Relaxed structures: VMoAs2

Films of VMoAs2 with (10-10) faces were cut to different thicknesses. Each has the bulk's composition, and bare surfaces. The in-plane lattice was held at the bulk's, and all atoms relaxed.

VMoAs2 (P-3m1), relaxed in PBE (VASP):
{"group": "P-3m1", "cell": {"a": 3.3, "c": 6.685}, "sites": [["As", "2d", "1/3", "2/3", 0.2417], ["Mo", "1b", 0, 0, 0.5], ["V", "1a", 0, 0, 0]]}

The (10-10) surface of VMoAs2 (P-3m1), 5.7 Å film, relaxed in PBE (VASP):
8
Lattice="3.3005 0 0 0 6.6851 0 0 0 17.763" pbc="T T F"
As 0 1.554 6.468
Mo 1.65 3.047 7.777
As 0 4.99 7.798
V 1.65 0.22 7.896
V 0 6.465 9.867
As 1.65 1.696 9.965
Mo 0 3.638 9.986
As 1.65 5.131 11.295

The (10-10) surface of VMoAs2 (P-3m1), 8.6 Å film, relaxed in PBE (VASP):
12
Lattice="3.3005 0 0 0 6.6851 0 0 0 20.6208" pbc="T T F"
As 0 1.657 6.436
V 1.65 0.084 7.596
Mo 1.65 3.245 7.637
As 0 5.073 8.284
As 1.65 1.605 9.426
V 0 0 10.31
Mo 0 3.343 10.31
As 1.65 5.08 11.195
As 0 1.612 12.337
Mo 1.65 3.44 12.984
V 1.65 6.601 13.025
As 0 5.028 14.185

The (10-10) surface of VMoAs2 (P-3m1), 11.4 Å film, relaxed in PBE (VASP):
16
Lattice="3.3005 0 0 0 6.6851 0 0 0 23.4787" pbc="T T F"
As 0 1.673 6.405
V 1.65 0.101 7.576
Mo 1.65 3.249 7.653
As 0 5.087 8.246
As 1.65 1.592 9.43
Mo 0 3.377 10.238
V 0 6.634 10.319
As 1.65 5.042 11.289
As 0 1.643 12.19
V 1.65 0.051 13.16
Mo 1.65 3.308 13.24
As 0 5.093 14.049
As 1.65 1.598 15.232
Mo 0 3.436 15.826
V 0 6.584 15.902
As 1.65 5.013 17.074
